Relaxed structures from a DFT study of Cr on Ba's site in BaTiO3 (R3m)

They can include metastable forms and reference structures, such as a clean host or a free molecule. Learned potentials proposed many of the starting structures, and made any amorphous part.

A periodic cell (11 Ba, 1 Cr, 36 O and 12 Ti atoms, charge +1, net moment 3 μB), relaxed in HSE06:
60
Lattice="-5.6797 6.5584 -4.6628 2.8399 8.198 4.6628 5.6797 6.5584 -4.6628" pbc="T T T"
Ba 0.034 9.826 -6.982
O -2.854 9.803 -6.861
O 2.902 9.751 -6.871
O -1.442 12.283 -6.917
O 1.373 12.289 -6.875
O -0.019 14.747 -6.868
Ti -0.031 13.107 -6.049
Ba 2.837 11.498 -4.701
Ba 0.028 16.404 -4.681
O -1.559 8.939 -4.568
O 1.328 8.998 -4.587
O -0.044 11.384 -4.59
O 4.236 13.933 -4.575
O 1.474 13.96 -4.57
O 2.851 16.351 -4.582
O 2.782 6.495 -4.544
O 4.103 9.082 -4.461
Ti 5.552 9.729 -3.667
Ti 2.855 14.729 -3.652
Ti 0.112 9.902 -3.532
Ba -2.895 8.2 -2.382
Ba 0.05 13.111 -2.401
O -1.434 5.824 -2.3
Ba 2.809 8.17 -2.331
O 1.403 10.639 -2.323
O -4.131 10.751 -2.254
O 2.863 13.069 -2.255
Ba 5.751 13.105 -2.317
O -1.382 15.595 -2.341
O 1.346 5.781 -2.202
O -0.023 8.178 -2.223
O -1.448 10.743 -2.23
O 4.227 10.667 -2.221
O 1.429 15.591 -2.214
O 4.445 15.562 -2.244
O -2.68 13.328 -1.913
Ti -0.063 6.568 -1.319
Ti -2.794 11.479 -1.215
Ti 2.956 11.526 -1.248
Ti 5.735 16.39 -1.225
Ti 0.153 16.469 -1.239
O 1.087 2.14 -0.074
O -0.444 14.645 -0.083
Ba 2.827 4.927 -0.013
Ba 0.011 9.84 -0.03
O 4.221 12.271 0.046
Ba 2.885 14.738 -0.025
O -0.015 4.77 0.081
O 4.2 7.361 0.075
O 2.785 9.797 0.073
O 7.024 12.26 0.114
O 1.298 12.397 0.057
O 1.443 7.388 0.208
O -1.406 12.143 0.197
Ti 2.875 8.207 1.006
Ti -0.121 13.095 1.001
Ti 5.785 13.161 1.046
Ba 2.837 11.537 2.257
O 1.688 9.04 2.754
Cr 3.356 8.489 3.804

A periodic cell (11 Ba, 1 Cr, 36 O and 12 Ti atoms, net moment 4 μB), relaxed in HSE06:
60
Lattice="-5.6797 6.5584 -4.6628 2.8399 8.198 4.6628 5.6797 6.5584 -4.6628" pbc="T T T"
O -2.825 9.854 -6.872
Ba -0.066 9.869 -6.911
O 1.442 12.3 -6.851
O 2.849 9.772 -6.83
O -1.393 12.33 -6.755
O 0.003 14.797 -6.836
O 1.494 17.282 -6.821
Ti 2.717 8.244 -5.803
Ti -0.102 13.047 -5.792
Ti -3.075 8.23 -5.712
Ba -0.051 6.577 -4.571
O 1.426 9.005 -4.556
O -4.223 9.067 -4.559
Ba 2.761 11.464 -4.559
O 2.969 6.531 -4.511
O -2.805 6.572 -4.536
O -1.38 9.078 -4.501
O 4.273 9.075 -4.498
O 0.019 11.528 -4.545
O -1.434 13.975 -4.505
O 1.478 13.997 -4.506
O 2.855 16.417 -4.524
O 1.527 18.945 -4.538
Ti -3.044 5.054 -3.476
Ti 2.687 4.903 -3.397
Ti 5.511 9.676 -3.375
Ti -0.112 9.779 -3.418
Ti 2.672 14.825 -3.416
Ba 5.517 13.035 -2.353
O 1.465 5.748 -2.288
Ba 2.781 8.174 -2.27
O 0.003 8.27 -2.255
O 4.314 10.63 -2.257
Ba -0.1 3.271 -2.213
O -1.393 5.779 -2.216
Ba -2.911 8.204 -2.227
O -1.417 10.703 -2.207
O 1.467 10.692 -2.178
Ba -0.085 13.149 -2.244
O 2.851 13.086 -2.208
O 1.49 15.558 -2.245
O 4.324 15.569 -2.178
O -1.346 15.652 -2.201
O -2.821 13.172 -2.09
Ti -0.172 6.501 -1.06
Ti -2.905 11.45 -1.121
Ti 2.668 11.545 -1.109
Cr 7.6 14.231 -0.63
O 0.012 4.99 0.039
O -1.372 7.374 0.047
Ba 2.782 4.933 0.094
Ba -0.046 9.844 0.087
Ba 5.616 9.86 0.088
O 1.475 12.292 0.078
O 4.328 12.324 0.138
O 1.473 7.425 0.166
O 2.835 9.823 0.165
O -1.318 12.3 0.175
Ti 2.784 8.228 1.137
O 1.484 8.987 2.555

A periodic cell (11 Ba, 1 Cr, 36 O and 12 Ti atoms, charge +4), relaxed in DD-RSH-CAM:
60
Lattice="-5.6797 6.5584 -4.6628 2.8399 8.198 4.6628 5.6797 6.5584 -4.6628" pbc="T T T"
O -0.016 13.01 -9.097
Ba -0.025 9.853 -6.921
O -2.901 9.812 -6.849
O 2.877 9.832 -6.823
O -1.43 12.349 -6.794
O 1.395 12.339 -6.808
Ti -2.701 8.338 -5.792
Ti 2.66 8.353 -5.774
Ti -0.039 12.889 -5.573
Ba -0.018 6.634 -4.62
O 4.474 8.819 -4.611
O -1.537 9.042 -4.577
O 1.487 9.04 -4.57
Ba 2.82 11.536 -4.553
O -1.386 13.985 -4.57
O 1.367 13.985 -4.634
O 4.186 14.026 -4.55
O 1.395 18.837 -4.56
O 2.783 6.506 -4.459
O -0.031 11.494 -4.529
O 2.801 16.368 -4.503
O -2.805 6.497 -4.443
Ti 2.819 14.786 -3.618
Ti 3.027 5.078 -3.493
Ti 5.648 10.167 -3.497
Ti -3.065 5.126 -3.399
Ti -0.021 9.91 -3.172
Ba 0.003 3.536 -2.453
O 4.284 10.502 -2.354
Ba 2.803 8.227 -2.279
Ba -2.858 8.273 -2.281
O 6.992 10.505 -2.341
O 1.364 10.645 -2.266
O 2.832 13.089 -2.251
O -1.418 5.828 -2.186
O 1.335 5.853 -2.159
O -0.021 8.254 -2.228
O -1.386 10.658 -2.204
O -2.827 12.98 -2.225
Ba 5.693 13.256 -2.211
O 1.3 15.616 -2.201
O 4.342 15.636 -2.188
Ba -0.006 13.219 -2.144
Ti -0.056 6.598 -1.237
Ti 2.83 11.698 -1.067
Ti -2.786 11.728 -0.991
Cr -0.015 1.092 -0.67
O 1.163 2.277 0.048
O 1.493 12.279 0.007
O 4.252 12.301 0.012
O -0.034 5.019 0.085
Ba 2.797 4.953 0.096
Ba 0.003 9.912 0.141
Ba 5.68 9.95 0.079
O -1.411 12.275 0.131
O 1.455 7.487 0.204
O 2.88 9.783 0.197
Ti 2.848 8.219 1.064
O 4.05 9.046 2.74
O 1.63 9.054 2.717

A periodic cell (11 Ba, 1 Cr, 36 O and 12 Ti atoms, charge +3, net moment 1 μB), relaxed in DD-RSH-CAM:
60
Lattice="-5.6797 6.5584 -4.6628 2.8399 8.198 4.6628 5.6797 6.5584 -4.6628" pbc="T T T"
O -0.007 12.998 -9.066
O -2.889 9.836 -6.859
Ba -0.022 9.842 -6.895
O 2.865 9.839 -6.839
O -1.437 12.334 -6.795
O 1.401 12.328 -6.796
Ti -2.739 8.351 -5.805
Ti 2.702 8.354 -5.781
Ti -0.046 12.918 -5.516
Ba -0.015 6.633 -4.626
O 4.431 8.858 -4.623
O -1.537 9.049 -4.579
O 1.492 9.03 -4.592
Ba 2.82 11.527 -4.554
O -1.357 13.974 -4.589
O 1.367 13.975 -4.631
O 4.191 14.028 -4.553
O 2.784 6.494 -4.455
O -0.041 11.495 -4.51
O 2.802 16.361 -4.497
O 1.402 18.822 -4.548
O -2.797 6.489 -4.43
Ti 2.84 14.782 -3.592
Ti 3.075 5.089 -3.456
Ti 5.638 10.153 -3.515
Ti -3.078 5.123 -3.379
Ti -0.036 9.905 -3.188
Ba 0.004 3.523 -2.451
O 4.266 10.516 -2.359
Ba 2.806 8.235 -2.278
Ba -2.878 8.273 -2.295
O 6.967 10.493 -2.332
O 1.349 10.632 -2.288
O 2.824 13.106 -2.274
O -1.414 5.821 -2.178
O 1.338 5.849 -2.152
O -0.024 8.247 -2.233
O -1.392 10.639 -2.196
O -2.826 12.951 -2.213
Ba 5.713 13.26 -2.194
O 1.304 15.627 -2.195
O 4.342 15.632 -2.198
Ba -0.023 13.244 -2.119
Ti -0.053 6.602 -1.233
Ti 2.84 11.689 -1.088
Ti -2.782 11.709 -0.977
Cr -0.004 1.079 -0.642
O 1.199 2.325 0.046
O 1.5 12.261 -0.011
O 4.226 12.277 -0.022
O -0.035 5.026 0.094
Ba 2.782 4.968 0.118
Ba 0.006 9.913 0.135
Ba 5.676 9.949 0.089
O -1.409 12.26 0.141
O 1.46 7.493 0.211
O 2.878 9.787 0.158
Ti 2.815 8.286 1.119
O 1.618 9.052 2.621
O 4.097 9.053 2.665

A periodic cell (11 Ba, 1 Cr, 36 O and 12 Ti atoms, charge +2, net moment 2 μB), relaxed in DD-RSH-CAM:
60
Lattice="-5.6797 6.5584 -4.6628 2.8399 8.198 4.6628 5.6797 6.5584 -4.6628" pbc="T T T"
O 1.414 17.13 -6.982
O -2.869 9.733 -6.869
O 2.889 9.744 -6.907
O 1.43 12.231 -6.936
O -1.404 12.252 -6.884
O 0.001 14.651 -6.857
Ti -0.01 13.092 -6.029
Ti 2.706 8.268 -5.853
Ti -2.702 8.261 -5.847
O 4.479 8.754 -4.679
Ba 2.835 11.48 -4.663
Ba -0.002 16.389 -4.658
O 2.841 6.452 -4.559
O -1.477 8.977 -4.6
O 1.519 8.967 -4.63
O 0.006 11.361 -4.56
O 1.48 13.903 -4.578
O 4.236 13.927 -4.588
O 2.84 16.302 -4.559
O 1.421 18.781 -4.624
O -2.817 6.438 -4.549
O -1.452 13.947 -4.524
Ti 2.838 14.719 -3.663
Ti -0.058 9.962 -3.432
Ti 5.682 9.985 -3.391
Ba 0.003 3.46 -2.447
Ba 2.851 8.176 -2.354
O 0.008 8.145 -2.252
Ba -2.864 8.196 -2.336
O -1.369 10.609 -2.297
O 1.435 10.637 -2.276
O 4.282 10.566 -2.347
Ba 5.674 13.144 -2.318
Ba -0.024 13.15 -2.333
Ba 2.829 18.032 -2.33
O -1.38 5.76 -2.249
O 1.389 5.769 -2.226
O -2.845 12.972 -2.242
O 2.857 13.024 -2.24
O 1.323 15.553 -2.237
O 4.365 15.556 -2.245
Ti -0.022 6.591 -1.307
Ti 2.728 11.56 -1.191
Ti -2.85 11.627 -1.124
Cr 0.007 1.004 -0.667
O 1.229 2.182 -0.005
Ba 2.828 4.948 0.002
Ba -0.016 9.838 0.008
O -1.403 12.238 0.047
O 1.453 12.257 -0.006
Ba 2.844 14.766 -0.012
O 0.01 4.796 0.093
O 1.433 7.421 0.149
O 2.855 9.779 0.123
O 4.322 12.294 0.065
Ti 2.837 8.195 1.021
Ti 5.735 13.16 1.028
Ti -0.145 13.192 1.089
O 1.641 8.984 2.652
O 4.069 8.983 2.659

A periodic cell (11 Ba, 1 Cr, 36 O and 12 Ti atoms, charge +1, net moment 3 μB), relaxed in DD-RSH-CAM:
60
Lattice="-5.6797 6.5584 -4.6628 2.8399 8.198 4.6628 5.6797 6.5584 -4.6628" pbc="T T T"
Ba 0.044 9.825 -6.974
O 2.905 9.738 -6.862
O -2.855 9.798 -6.87
O -1.445 12.286 -6.911
O 1.365 12.292 -6.879
O -0.027 14.737 -6.876
Ti -0.037 13.105 -6.055
Ba 2.829 11.495 -4.707
Ba 0.04 16.403 -4.698
O -1.575 8.937 -4.582
O 1.314 9.002 -4.575
O -0.049 11.378 -4.582
O 4.244 13.928 -4.579
O 1.492 13.968 -4.565
O 2.864 16.344 -4.571
O 2.785 6.485 -4.54
O 4.085 9.069 -4.464
Ti 5.53 9.709 -3.676
Ti 2.868 14.729 -3.655
Ti 0.113 9.905 -3.521
Ba -2.904 8.213 -2.383
Ba 0.064 13.111 -2.403
O -1.442 5.833 -2.295
Ba 2.788 8.165 -2.331
O 1.406 10.642 -2.322
O 2.869 13.06 -2.254
Ba 5.759 13.107 -2.331
O -1.382 15.594 -2.347
O 1.326 5.785 -2.196
O -0.035 8.18 -2.221
O 4.225 10.662 -2.226
O -4.109 10.77 -2.229
O -1.44 10.752 -2.221
O 1.425 15.596 -2.218
O 4.452 15.557 -2.235
O -2.67 13.327 -1.91
Ti -0.079 6.579 -1.326
Ti 2.97 11.521 -1.256
Ti 0.149 16.47 -1.251
Ti -2.777 11.492 -1.205
Ti 5.743 16.383 -1.223
O 1.062 2.127 -0.074
O -0.455 14.642 -0.083
Ba 2.812 4.92 -0.018
Ba 0.016 9.843 -0.024
O 4.23 12.272 0.038
Ba 2.893 14.743 -0.027
O -0.025 4.742 0.088
O 4.205 7.361 0.069
O 2.796 9.801 0.071
O 7.025 12.266 0.119
O 1.287 12.411 0.067
O 1.461 7.395 0.215
O -1.408 12.143 0.204
Ti 2.888 8.217 0.996
Ti -0.129 13.105 0.995
Ti 5.794 13.159 1.049
Ba 2.837 11.549 2.252
O 1.691 9.043 2.756
Cr 3.357 8.488 3.796

A periodic cell (11 Ba, 1 Cr, 36 O and 12 Ti atoms, net moment 4 μB), relaxed in DD-RSH-CAM:
60
Lattice="-5.6797 6.5584 -4.6628 2.8399 8.198 4.6628 5.6797 6.5584 -4.6628" pbc="T T T"
O -2.833 9.844 -6.864
Ba -0.069 9.87 -6.914
O 1.437 12.303 -6.857
O 2.848 9.762 -6.82
O -1.391 12.331 -6.755
O -0.002 14.792 -6.84
O 1.502 17.276 -6.814
Ti 2.723 8.245 -5.807
Ti -0.1 13.044 -5.79
Ti -3.075 8.239 -5.719
Ba -0.053 6.579 -4.576
O 1.419 9.005 -4.557
O -4.227 9.065 -4.565
O 0.015 11.537 -4.553
Ba 2.761 11.465 -4.554
O 2.967 6.515 -4.505
O -2.815 6.575 -4.53
O -1.381 9.083 -4.498
O 4.273 9.061 -4.496
O -1.437 13.973 -4.505
O 1.48 13.998 -4.504
O 2.857 16.408 -4.518
O 1.526 18.94 -4.541
Ti -3.043 5.071 -3.476
Ti 2.684 4.909 -3.401
Ti 5.51 9.663 -3.373
Ti -0.109 9.775 -3.415
Ti 2.676 14.832 -3.422
Ba 5.521 13.032 -2.357
O 1.459 5.742 -2.293
Ba 2.777 8.172 -2.269
O -0.001 8.274 -2.263
O 4.333 10.618 -2.268
Ba -0.102 3.272 -2.215
O -1.401 5.782 -2.219
Ba -2.911 8.21 -2.225
O -1.417 10.702 -2.205
O 1.474 10.694 -2.173
O 2.855 13.078 -2.199
Ba -0.084 13.153 -2.244
O 1.493 15.557 -2.25
O 4.322 15.57 -2.176
O -1.349 15.651 -2.198
O -2.822 13.164 -2.085
Ti -0.178 6.5 -1.061
Ti -2.903 11.457 -1.124
Ti 2.672 11.554 -1.105
Cr 7.62 14.239 -0.62
O 0.005 5 0.026
O -1.369 7.375 0.046
Ba 2.777 4.931 0.097
Ba -0.046 9.851 0.087
Ba 5.619 9.863 0.093
O 1.478 12.296 0.074
O 4.33 12.318 0.136
O 1.48 7.43 0.164
O 2.834 9.817 0.167
O -1.316 12.313 0.182
Ti 2.79 8.232 1.131
O 1.478 8.983 2.556

A periodic cell (12 Ba, 36 O and 12 Ti atoms), relaxed in DD-RSH-CAM:
60
Lattice="-5.6797 6.5584 -4.6628 2.8399 8.198 4.6628 5.6797 6.5584 -4.6628" pbc="T T T"
Ba -0.013 9.859 -6.968
O 1.489 12.24 -6.962
O -2.851 9.812 -6.902
O 2.871 9.77 -6.883
O -1.411 12.294 -6.922
O 0.013 14.681 -6.87
O 1.486 17.261 -6.852
Ti 2.73 8.272 -5.855
Ti -0.11 13.219 -5.81
Ba -0.029 6.597 -4.652
O -2.823 6.479 -4.554
O -1.451 9.004 -4.613
O 1.431 8.999 -4.623
O 4.286 9.039 -4.556
O 0.006 11.408 -4.583
Ba 2.834 11.51 -4.625
O -1.343 13.88 -4.639
O 1.465 13.947 -4.572
O 2.852 6.513 -4.545
O 4.221 13.977 -4.543
O 2.849 16.358 -4.546
Ti 5.609 9.883 -3.584
Ti 2.841 14.777 -3.621
Ti -2.958 4.986 -3.502
Ti 0.031 9.949 -3.496
Ba -2.851 8.215 -2.363
Ba 0.005 3.299 -2.311
Ba 2.817 8.262 -2.289
O 1.356 10.609 -2.341
O 4.267 10.65 -2.254
O -1.437 10.663 -2.265
Ba 5.679 13.134 -2.329
Ba 0.01 13.16 -2.287
O -1.364 5.746 -2.22
O 1.382 5.769 -2.225
O -0.006 8.149 -2.233
O -2.807 13.064 -2.204
O 2.849 13.07 -2.233
O -1.385 15.581 -2.236
O 1.384 15.608 -2.237
O 4.321 15.599 -2.218
Ti -0.001 6.562 -1.281
Ti -2.831 11.495 -1.27
Ti 0.058 16.462 -1.24
Ti 2.885 11.622 -1.112
Ba 0.019 0.059 0.016
Ba 2.815 4.925 0.014
Ba 0.005 9.871 0.003
Ba 5.667 9.867 0.013
O 1.491 12.233 0.015
O 4.257 12.297 0.047
O 1.361 2.498 0.127
O -0.009 4.901 0.117
O 1.487 7.404 0.125
O 2.867 9.768 0.106
O -1.364 12.293 0.108
O 7.061 12.34 0.121
Ti 5.762 13.185 1.108
Ti 2.732 8.301 1.199
O 1.469 8.995 2.388

A periodic cell (11 Ba, 1 Cr, 36 O and 12 Ti atoms, charge +1, net moment 3 μB), relaxed in DD-RSH-CAM:
60
Lattice="-5.6797 6.5584 -4.6628 2.8399 8.198 4.6628 5.6797 6.5584 -4.6628" pbc="T T T"
O -1.421 12.308 -6.876
O 1.407 12.306 -6.877
O -0.003 14.745 -6.901
O 1.461 17.237 -6.842
Ti -0.014 13.124 -6.058
Ba 2.85 11.447 -4.715
O -1.388 9.061 -4.586
O 1.379 9.055 -4.588
O 4.27 9.08 -4.56
O -0.001 11.433 -4.558
O 1.492 14.029 -4.568
O 4.197 14.011 -4.563
O 2.852 16.549 -4.559
O -2.715 6.639 -4.478
O 2.706 6.635 -4.475
Ti 5.685 9.742 -3.662
Ti -0.012 9.827 -3.653
Ti 2.841 14.656 -3.543
Ba 2.841 8.234 -2.358
Ba 0.018 13.087 -2.411
Ba 5.658 13.061 -2.398
Ba 2.838 18.066 -2.355
Ba -0.006 3.283 -2.333
Ba -2.849 8.191 -2.325
O -2.838 13.093 -2.343
O 2.832 13.117 -2.284
O -0.036 17.867 -2.26
O 5.709 17.857 -2.26
O -1.395 5.753 -2.222
O 1.386 5.754 -2.218
O -0.006 8.144 -2.243
O -1.443 10.674 -2.208
O 1.469 10.686 -2.2
O 4.178 10.695 -2.171
O 1.328 15.57 -2.223
O 4.34 15.557 -2.223
O -1.531 15.345 -1.923
Ti 0.002 6.54 -1.308
Ti 2.828 11.461 -1.277
Ti -2.835 11.327 -1.233
Ti -0.018 16.362 -1.224
Ti 5.686 16.356 -1.227
O -1.539 12.753 -0.079
O 7.212 12.75 -0.073
Ba 2.822 4.898 -0.04
Ba -0.001 9.832 -0.016
Ba 5.678 9.842 -0.012
Ba 2.836 14.765 -0.03
O 1.414 2.526 0.102
O -0.006 4.879 0.113
O 1.442 7.453 0.085
O 4.228 7.466 0.075
O 1.288 12.376 0.085
O 4.372 12.377 0.091
O 2.825 9.855 0.189
Ti 2.838 8.173 0.999
Ti -0.033 13.28 0.999
Ti 5.7 13.277 1.003
O 1.523 8.778 2.744
Cr 2.834 7.617 3.803
